Computed properties of AgIn4 (P-6m2)

This crystal was derived from AgAl4 (P-6m2; itself made from Al by substitution) by replacing Al by In.

Method
We optimised the atoms and lattice with plane-wave PBEsol in VASP, keeping the symmetry. For comparison we relaxed it with the machine-learned potential SevenNet-l3i5.

Computing times, on virtual CPUs of a shared server
Method | k-points | One run
PBEsol (VASP) | 11×11×1 | not given
r2SCAN (GPAW) | 11×11×1 | 92 s on 8 CPUs
SevenNet-l3i5 | n/a | under 1 s on 1 CPU
One run is the wall time to compute the 10-atom cell from scratch, at fixed geometry with those k-points, plus any analysis of its bands, orbitals and charges, which differs between methods.

The density of states is a broadened average over interpolated bands, and can be 20% or more from the value at the Fermi level itself.

Structure
The crystal is hexagonal, P-6m2 (No. 187), with a = 3.282 Å, c = 25.212 Å. Its sites are In 1a (0, 0, 0), 2g (0, 0, 0.1756), 2g (0, 0, 0.3923), 2i (2/3, 1/3, 0.2809), 1f (2/3, 1/3, 1/2); Ag 2i (2/3, 1/3, 0.0870).

Properties
Method | Formation energy (eV/atom) | Volume per atom (Å³) | Density of states at E_F (states/eV per atom) | Highest phonon at Γ (cm⁻¹)
PBEsol | 0.017 | 23.52 | 0.34 | n/a
SevenNet-l3i5 | 0.002 | 25.44 | n/a | 129

It has no band gap in PBEsol, and the states at the Fermi level are mainly In p and In s. With 15×15×2 k-points in place of 11×11×1, PBEsol gives a density of states at E_F of 0.41 states/eV per atom.

Stability
At 0 K, local-orbital LDA in the program CP2K finds a vibration that is very soft or unstable.